Relaxed structures: Ba2TiSnO6

One point defect at a time was put into Ba2TiSnO6: Sn-on-Ti antisite; Sn vacancy. The perfect cell has 40 atoms. Its lattice was held, and the atoms relaxed.

A neutral Sn-on-Ti antisite in Ba2TiSnO6 (Fm-3m), 40-atom cell, relaxed in LDA:
{"group": "Pm-3m", "cell": {"a": 8.015}, "sites": [["Ba", "8g", 0.2481, 0.2481, 0.2481], ["O", "6e", 0, 0, 0.2559], ["O", "6f", 0.2494, 0.5, 0.5], ["O", "12h", 0, 0.2429, 0.5], ["Sn", "1a", 0, 0, 0], ["Sn", "1b", 0.5, 0.5, 0.5], ["Sn", "3c", 0, 0.5, 0.5], ["Ti", "3d", 0, 0, 0.5]]}

A neutral Sn vacancy in Ba2TiSnO6 (Fm-3m), 40-atom cell, spin-polarized, relaxed in LDA:
{"group": "Pm-3m", "cell": {"a": 8.015}, "sites": [["Ba", "8g", 0.241, 0.241, 0.241], ["O", "6e", 0, 0, 0.2683], ["O", "6f", 0.2563, 0.5, 0.5], ["O", "12h", 0, 0.245, 0.5], ["Sn", "3c", 0, 0.5, 0.5], ["Ti", "1b", 0.5, 0.5, 0.5], ["Ti", "3d", 0, 0, 0.5]]}
